Crystal record: Cu2V4O9 (P-3c1)

The starting structure is that of Li2Ti4O9 (P-3c1), with Ti replaced by V, and Li replaced by Cu.

Method
VASP relaxed the atoms and the lattice in PBE+U, with PBE PAW potentials (O, V_pv, Cu), a 520 eV cutoff, Gaussian smearing of 0.05 eV, U = 3.25 eV on V d and 5×5×2 k-points along the computed cell's own vectors. r2SCAN was run once at that geometry, with no U, from the same starting spins. The spins are collinear and spin–orbit coupling is left out, so no moment has an orbital part. An atom's moment is the part within a sphere round it, so the atoms' moments needn't add up to the cell's. In a test, such moments on V to Ni lay typically 0.2 to 0.4 μB from measured ordered moments. In a test, a search of spin orders like the one below ended with antiparallel spins for three in four known antiferromagnets, and with parallel ones for seven in eight ferromagnets.

Computing times, on virtual CPUs of a shared Intel Xeon server
Method | k-points | Work | Runs | Total CPU time
PBE+U (VASP) | 5×5×2 | 1 cell of 30 atoms, relaxed | 6 | 11 h
r2SCAN (VASP) | 5×5×2 | 1 cell of 30 atoms, fixed geometry | 1 | 3 h
A total includes any relaxation, mostly from another method's geometry, and further runs for band edges, spin states, other properties or references, whose cells and meshes can differ.

A machine-learned potential finds that the relaxed structure, once disturbed, distorts and gains about 9 meV per atom or more. In a metal, r2SCAN tends to overstate moments. The PBE+U formation energy is against the pure elements, each relaxed by the same method but with no U on V. It includes the fitted corrections of Wang et al. (2021) that the Materials Project uses: −0.687 eV for each O and −1.700 eV for each V. In a test on known compounds, such values lay typically 0.05 eV per atom from measured enthalpies, and over 0.18 in one case of ten. It doesn't show whether the crystal is stable against other compounds.

Results
Net spin moment of the 30-atom cell: PBE+U gives 8.00 μB, r2SCAN gives 8.01 μB
Formation energy: PBE+U gives −2.019 eV/atom
Volume: PBE+U gives 10.37 Å³ per atom

In PBE+U the state given has antiparallel spins that don't cancel, and no gap or one of under 0.1 eV. Its spins started with sizes of 3 μB on V and 1 μB on Cu. The crystal was first relaxed from a start with parallel spins, and two other patterns of signs were then tried at that geometry. The first state is the one given. The nearest other had antiparallel spins that cancel, and lay 80 meV per atom of Cu or V above it. An order that wasn't tried may lie lower. The relaxation kept the symmetry of the atoms and their starting spins. Any distortions of under 0.02 Å were then averaged out.

Structure
The crystal is trigonal (P-3c1). Its 30-atom cell in POSCAR format:
Cu2V4O9
1.0
5.0587 0 0
-2.5293 4.381 0
0 0 14.0421
O V Cu
18 8 4
Direct
0 0.6692 0.25
0.0271 0.6501 0.918
0.3499 0.9729 0.418
0 0.3308 0.75
0.0271 0.377 0.418
0.3499 0.377 0.918
0.3308 0.3308 0.25
0.377 0.3499 0.582
0.623 0.9729 0.918
0.3308 0 0.75
0.377 0.0271 0.082
0.623 0.6501 0.418
0.6692 0.6692 0.75
0.6501 0.623 0.082
0.9729 0.623 0.582
0.6501 0.0271 0.582
0.6692 0 0.25
0.9729 0.3499 0.082
0.3333 0.6667 0.518
0.3333 0.6667 0.8152
0.3333 0.6667 0.018
0.3333 0.6667 0.3152
0.6667 0.3333 0.6848
0.6667 0.3333 0.1848
0.6667 0.3333 0.982
0.6667 0.3333 0.482
0 0 0.6489
0 0 0.8511
0 0 0.1489
0 0 0.3511

Spin moments in μB, in the same order of atoms:
PBE+U: −0.18 −0.12 −0.12 −0.18 −0.12 −0.12 −0.18 −0.12 −0.12 −0.18 −0.12 −0.12 −0.18 −0.12 −0.12 −0.12 −0.18 −0.12 1.51 1.54 1.51 1.54 1.54 1.54 1.51 1.51 −0.53 −0.53 −0.53 −0.53
r2SCAN: −0.17 −0.09 −0.09 −0.17 −0.09 −0.09 −0.17 −0.09 −0.09 −0.17 −0.09 −0.09 −0.17 −0.09 −0.09 −0.09 −0.17 −0.09 1.34 1.49 1.34 1.49 1.49 1.49 1.34 1.34 −0.46 −0.46 −0.46 −0.46